Relaxed structures: Ta4FeCo

Shear strain was applied to Ta4FeCo between [110] and [001]. The strain is the decrease of the right angle between them, in hundredths of a radian. Only the atoms relaxed in the strained cells.

Ta4FeCo (I422), relaxed in AM05 (VASP):
{"group": "I422", "cell": {"a": 6.019, "c": 4.989}, "sites": [["Co", "2b", 0, 0, 0.5], ["Fe", "2a", 0, 0, 0], ["Ta", "8j", 0.1626, 0.3374, 0.75]]}

Ta4FeCo (I422), relaxed in TM (VASP):
{"group": "I422", "cell": {"a": 6.044, "c": 5.023}, "sites": [["Co", "2b", 0, 0, 0.5], ["Fe", "2a", 0, 0, 0], ["Ta", "8j", 0.1629, 0.3371, 0.75]]}

Ta4FeCo (I422), relaxed in HSE06 (our DFT code):
{"group": "I422", "cell": {"a": 6.001, "c": 5.1}, "sites": [["Co", "2b", 0, 0, 0.5], ["Fe", "2a", 0, 0, 0], ["Ta", "8j", 0.1641, 0.3359, 0.75]]}

Ta4FeCo (I422), +1.5% shear strain between [110] and [001], relaxed in r2SCAN (our DFT code):
{"group": "C2", "cell": {"a": 5.053, "b": 8.546, "c": 4.931, "beta": 119.96}, "sites": [["Co", "2a", 0, 0.5, 0], ["Fe", "2a", 0, 0.0001, 0], ["Ta", "2b", 0, 0.5867, 0.5], ["Ta", "2b", 0, 0.9131, 0.5], ["Ta", "4c", 0.1643, 0.25, 0.8264]]}

Ta4FeCo (I422), +1.5% shear strain between [110] and [001], relaxed in PBEsol (our DFT code):
{"group": "C2", "cell": {"a": 4.998, "b": 8.523, "c": 4.908, "beta": 119.75}, "sites": [["Co", "2a", 0, 0.4999, 0], ["Fe", "2a", 0, 0.0001, 0], ["Ta", "2b", 0, 0.5874, 0.5], ["Ta", "2b", 0, 0.9125, 0.5], ["Ta", "4c", 0.1637, 0.25, 0.8251]]}

Ta4FeCo (I422), +1.5% shear strain between [110] and [001], relaxed in HSE06 (our DFT code):
{"group": "C2", "cell": {"a": 5.099, "b": 8.487, "c": 4.918, "beta": 120.36}, "sites": [["Co", "2a", 0, 0.5, 0], ["Fe", "2a", 0, 0.0003, 0], ["Ta", "2b", 0, 0.5857, 0.5], ["Ta", "2b", 0, 0.9138, 0.5], ["Ta", "4c", 0.1652, 0.2501, 0.8282]]}

Ta4FeCo (I422), +3% shear strain between [110] and [001], relaxed in r2SCAN (our DFT code):
{"group": "C2", "cell": {"a": 5.054, "b": 8.546, "c": 4.899, "beta": 119.32}, "sites": [["Co", "2a", 0, 0.4999, 0], ["Fe", "2a", 0, 0.0003, 0], ["Ta", "2b", 0, 0.5867, 0.5], ["Ta", "2b", 0, 0.913, 0.5], ["Ta", "4c", 0.1654, 0.2501, 0.8264]]}

Ta4FeCo (I422), +3% shear strain between [110] and [001], relaxed in PBEsol (our DFT code):
{"group": "C2", "cell": {"a": 4.999, "b": 8.523, "c": 4.876, "beta": 119.1}, "sites": [["Co", "2a", 0, 0.4998, 0], ["Fe", "2a", 0, 0.0002, 0], ["Ta", "2b", 0, 0.5875, 0.5], ["Ta", "2b", 0, 0.9125, 0.5], ["Ta", "4c", 0.1648, 0.25, 0.8251]]}

Ta4FeCo (I422), +3% shear strain between [110] and [001], relaxed in HSE06 (our DFT code):
{"group": "C2", "cell": {"a": 5.1, "b": 8.487, "c": 4.885, "beta": 119.73}, "sites": [["Co", "2a", 0, 0.4999, 0], ["Fe", "2a", 0, 0.0006, 0], ["Ta", "2b", 0, 0.5855, 0.5], ["Ta", "2b", 0, 0.9136, 0.5], ["Ta", "4c", 0.1663, 0.2502, 0.8281]]}

Ta4FeCo (I422), +4.5% shear strain between [110] and [001], relaxed in r2SCAN (our DFT code):
{"group": "C2", "cell": {"a": 5.055, "b": 8.546, "c": 4.866, "beta": 118.67}, "sites": [["Co", "2a", 0, 0.4998, 0], ["Fe", "2a", 0, 0.0005, 0], ["Ta", "2b", 0, 0.5866, 0.5], ["Ta", "2b", 0, 0.9129, 0.5], ["Ta", "4c", 0.1665, 0.2501, 0.8264]]}

Ta4FeCo (I422), +4.5% shear strain between [110] and [001], relaxed in PBEsol (our DFT code):
{"group": "C2", "cell": {"a": 4.999, "b": 8.523, "c": 4.843, "beta": 118.46}, "sites": [["Co", "2a", 0, 0.4997, 0], ["Fe", "2a", 0, 0.0004, 0], ["Ta", "2b", 0, 0.5875, 0.5], ["Ta", "2b", 0, 0.9124, 0.5], ["Ta", "4c", 0.1659, 0.25, 0.8251]]}

Ta4FeCo (I422), +4.5% shear strain between [110] and [001], relaxed in AM05 (VASP):
{"group": "C2", "cell": {"a": 4.99, "b": 8.512, "c": 4.837, "beta": 118.44}, "sites": [["Co", "2a", 0, 0.4997, 0], ["Fe", "2a", 0, 0.0004, 0], ["Ta", "2b", 0, 0.5875, 0.5], ["Ta", "2b", 0, 0.9124, 0.5], ["Ta", "4c", 0.1659, 0.25, 0.8251]]}

Ta4FeCo (I422), +4.5% shear strain between [110] and [001], relaxed in TM (VASP):
{"group": "C2", "cell": {"a": 5.025, "b": 8.548, "c": 4.86, "beta": 118.51}, "sites": [["Co", "2a", 0, 0.4997, 0], ["Fe", "2a", 0, 0.0005, 0], ["Ta", "2b", 0, 0.587, 0.5], ["Ta", "2b", 0, 0.9127, 0.5], ["Ta", "4c", 0.1663, 0.2501, 0.8258]]}

Ta4FeCo (I422), +4.5% shear strain between [110] and [001], relaxed in HSE06 (our DFT code):
{"group": "C2", "cell": {"a": 5.1, "b": 8.487, "c": 4.852, "beta": 119.09}, "sites": [["Co", "2a", 0, 0.4997, 0], ["Fe", "2a", 0, 0.0009, 0], ["Ta", "2b", 0, 0.5854, 0.5], ["Ta", "2b", 0, 0.9133, 0.5], ["Ta", "4c", 0.1673, 0.2503, 0.828]]}
